Relaxed structures: GeSb2S4

The crystal structure of GeSb2S4 was changed from R3m to I-4m2 or R-3m. The composition was held, and the atoms and the lattice relaxed within each structure's symmetry.

GeSb2S4 (I-4m2), unstable to distortion according to a learned potential, relaxed in rev-vdW-DF2 (Quantum ESPRESSO):
{"group": "I-4m2", "cell": {"a": 5.472, "c": 10.803}, "sites": [["Ge", "2a", 0, 0, 0], ["S", "4e", 0, 0, 0.2475], ["S", "4f", 0, 0.5, 0.0028], ["Sb", "2b", 0, 0, 0.5], ["Sb", "2d", 0, 0.5, 0.75]]}

GeSb2S4 (R-3m), unstable to distortion according to a learned potential, relaxed in rev-vdW-DF2 (Quantum ESPRESSO):
{"group": "R-3m", "cell": {"a": 3.481, "c": 44.862}, "sites": [["Ge", "3a", 0, 0, 0], ["S", "6c", 0, 0, 0.3024], ["S", "6c", 0, 0, 0.4256], ["Sb", "6c", 0, 0, 0.1299]]}
